Crystal record: Cr7Si (I4/mmm)

This crystal was derived from V7Ge (I4/mmm) by replacing V by Ta, then replacing Ge by Si, then replacing Ta by Cr.

The geometry is from r2SCAN (VASP, 450 eV cutoff) under symmetry constraints. Values from PBEsol (GPAW) and the machine-learned potential MACE-MPA-0 follow a separate relaxation.

Computing times, on virtual CPUs of a shared Intel Xeon server
Method | k-points | One run
r2SCAN (VASP) | 9×9×9 | not given
r2SCAN (GPAW) | 9×9×9 | 14 min on 8 CPUs
PBEsol (GPAW) | 9×9×9 | 4.5 min on 8 CPUs
MACE-MPA-0 | n/a | under 1 s on 1 CPU
One run is the wall time to compute the 8-atom cell from scratch, at fixed geometry with those k-points, plus any analysis of its bands, orbitals and charges, which differs between methods.

The properties listed below are for a state with no moment on Cr. The density of states is a broadened average over interpolated bands, and can be 20% or more from the value at the Fermi level itself. A review of the runs doubts the formation energy from r2SCAN (VASP), as the reference from which the result counts may be unsound. A review of the runs doubts the formation energy from r2SCAN (VASP), as a missing or small moment may come from starting with too little spin, or none.

Property | r2SCAN | PBEsol | MACE-MPA-0
Formation energy (eV/atom) | 0.123 | −0.126 | −0.091
Volume per atom (Å³) | 11.23 | 11.20 | 11.57
Bulk modulus (GPa) | n/a | n/a | 212
Density of states at E_F (states/eV per atom) | 0.62 | 0.66 | n/a

It has no band gap in r2SCAN, and the states at the Fermi level are mainly Cr d.

At 0 K, MACE-MPA-0 finds no imaginary vibration in a supercell of 64 atoms. In r2SCAN it is unstable against its elements.

Tetragonal, I4/mmm (No. 139), with a = 3.998 Å, c = 11.239 Å
Cr 2a (0, 0, 0), 4e (0, 0, 0.2550), 8g (0, 1/2, 0.1285)
Si 2b (0, 0, 1/2)